Relaxed structures: RbLaS2

One point defect at a time was put into RbLaS2: S vacancy; Rb vacancy; La vacancy. The perfect cell has 28 atoms. Its lattice was held, and the atoms relaxed.

A neutral S vacancy in RbLaS2 (R-3m), 28-atom cell, spin-polarized, relaxed in r2SCAN (VASP):
{"group": "R3", "cell": {"a": 11.412, "c": 22.972}, "sites": [["La", "3a", 0, 0, 0.0703], ["La", "9b", 0.0454, 0.8085, 0.7375], ["La", "9b", 0.1353, 0.4192, 0.0741], ["Rb", "3a", 0, 0, 0.5712], ["Rb", "9b", 0.0481, 0.8066, 0.2372], ["Rb", "9b", 0.1446, 0.4295, 0.5714], ["S", "3a", 0, 0, 0.8043], ["S", "9b", 0.0471, 0.8113, 0.4702], ["S", "9b", 0.05, 0.8097, 0.0045], ["S", "9b", 0.1408, 0.4264, 0.3379], ["S", "9b", 0.1443, 0.4293, 0.8057]]}

A neutral Rb vacancy in RbLaS2 (R-3m), 28-atom cell, spin-polarized, relaxed in r2SCAN (VASP):
{"group": "R-3", "cell": {"a": 11.412, "c": 22.972}, "sites": [["La", "3b", 0, 0, 0.5], ["La", "18f", 0.0487, 0.8113, 0.1652], ["Rb", "18f", 0.0534, 0.8069, 0.6668], ["S", "6c", 0, 0, 0.2329], ["S", "18f", 0.0485, 0.8107, 0.4334], ["S", "18f", 0.0491, 0.8063, 0.8976]]}

A neutral La vacancy in RbLaS2 (R-3m), 28-atom cell, spin-polarized, relaxed in r2SCAN (VASP):
{"group": "R-3", "cell": {"a": 11.412, "c": 22.972}, "sites": [["La", "18f", 0.0458, 0.8092, 0.6666], ["Rb", "3b", 0, 0, 0.5], ["Rb", "18f", 0.052, 0.818, 0.163], ["S", "6c", 0, 0, 0.2662], ["S", "18f", 0.0471, 0.8093, 0.4004], ["S", "18f", 0.0524, 0.796, 0.9314]]}
